Relaxed structures: B2NP

Biaxial strain was applied to B2NP in the (0001) plane. Positive strain is tensile. Indices refer to the conventional cell of the ordered crystal (R3m). The atoms and the rest of the lattice relaxed, so that the only stress is the imposed one.

B2NP (R3m), -1.5% biaxial strain in the (0001) plane, relaxed in PBE (VASP):
{"group": "R3m", "cell": {"a": 2.871, "c": 14.522}, "sites": [["B", "3a", 0, 0, 0.5132], ["B", "3a", 0, 0, 0.9894], ["N", "3a", 0, 0, 0.6223], ["P", "3a", 0, 0, 0.1251]]}

B2NP (R3m), -0.75% biaxial strain in the (0001) plane, relaxed in PBE (VASP):
{"group": "R3m", "cell": {"a": 2.892, "c": 14.495}, "sites": [["B", "3a", 0, 0, 0.513], ["B", "3a", 0, 0, 0.9895], ["N", "3a", 0, 0, 0.6222], ["P", "3a", 0, 0, 0.1253]]}

B2NP (R3m), +0.75% biaxial strain in the (0001) plane, relaxed in PBE (VASP):
{"group": "R3m", "cell": {"a": 2.936, "c": 14.443}, "sites": [["B", "3a", 0, 0, 0.0102], ["B", "3a", 0, 0, 0.4876], ["N", "3a", 0, 0, 0.3779], ["P", "3a", 0, 0, 0.8744]]}

B2NP (R3m), +1.5% biaxial strain in the (0001) plane, relaxed in PBE (VASP):
{"group": "R3m", "cell": {"a": 2.958, "c": 14.419}, "sites": [["B", "3a", 0, 0, 0.0101], ["B", "3a", 0, 0, 0.4878], ["N", "3a", 0, 0, 0.3779], ["P", "3a", 0, 0, 0.8742]]}

B2NP (R3m), +1.5% biaxial strain in the (0001) plane, other dimensions held, relaxed in PBE (VASP):
{"group": "R3m", "cell": {"a": 2.958, "c": 14.469}, "sites": [["B", "3a", 0, 0, 0.0101], ["B", "3a", 0, 0, 0.4878], ["N", "3a", 0, 0, 0.378], ["P", "3a", 0, 0, 0.8742]]}
